Crystal record: WAlGe (I4mm)

WAlGe was built from WGe2 (I4/mmm) by replacing 50% of the Ge by Al in an ordered pattern.

Method
Structure relaxed by r2SCAN in our DFT code. Relaxed separately: the hybrid HSE06 (our DFT code), PBEsol (GPAW) and PBEsol+SOC (our DFT code).

Computing times, on virtual CPUs of a shared AMD EPYC server
Method | k-points | One run
r2SCAN (our DFT code) | 12×12×12 | 38 s on 1 CPU
r2SCAN (GPAW) | 12×12×12 | not given
PBEsol (GPAW) | 12×12×12 | not given
PBEsol+SOC (our DFT code) | 12×12×12 | 1.8 min on 2 CPUs
MS-B86bl (VASP) | 12×12×12 | not given
SCAN (GPAW) | 12×12×12 | not given
HSE06 (our DFT code) | 10×10×10 | 43 s on 4 CPUs
RPA@r2SCAN (VASP) | n/a | not given
One run is the wall time to compute the 3-atom cell from scratch, at fixed geometry with those k-points, plus any analysis of its bands, orbitals and charges, which differs between methods. The RPA's time for a cell covers about twenty starts of its program, on the primitive cell and several k-meshes, which count as one run.

The Fermi velocity is from interpolated bands, which at times puts it 10 to 20% too low. HSE06 tends to make a metal's bands too wide and its moments too large, so a GGA is often nearer to measurement. The density of states is a broadened average over interpolated bands, and can be 20% or more from the value at the Fermi level itself.

Properties
Formation energy (eV/atom): r2SCAN gives −0.013, HSE06 gives −0.041, PBEsol gives −0.085, PBEsol+SOC gives −0.072
Volume per atom (Å³): r2SCAN gives 14.99, HSE06 gives 14.93, PBEsol gives 14.94, PBEsol+SOC gives 14.89
Bulk modulus (GPa): HSE06 gives 187
Density of states at E_F (states/eV per atom): r2SCAN gives 0.43, HSE06 gives 0.34, PBEsol gives 0.47, PBEsol+SOC gives 0.45
Shear modulus (GPa): HSE06 gives 122
Highest phonon at Γ (cm⁻¹): HSE06 gives 350
Mean Fermi velocity (10⁵ m/s): r2SCAN gives 4.1, HSE06 gives 5.0, PBEsol gives 3.7, PBEsol+SOC gives 3.9

It has no band gap in r2SCAN, and the states at the Fermi level are mainly W d. It has none in HSE06 either. The machine-learned potential PET-OMat-S disagrees on the shear modulus, giving 79 GPa.

Stability
At 0 K, HSE06 finds no imaginary vibration at the zone centre. The RPA's numerical error is about 5 meV per atom in a crystal with a clear gap and 15 in one without, or at times three times that, so it doesn't resolve smaller differences. In RPA@r2SCAN (VASP), at the r2SCAN geometry, this crystal's formation energy from the elements is −0.050 eV/atom.

Structure
The crystal is tetragonal (I4mm). Its primitive cell in extended XYZ format, in Å:
3
Lattice="0 3.2669 0 3.2669 0 0 -1.6335 -1.6335 -4.2127" pbc="T T T"
Ge 1.633 1.633 -1.367
Al 0 0 -2.801
W 0 0 -0.045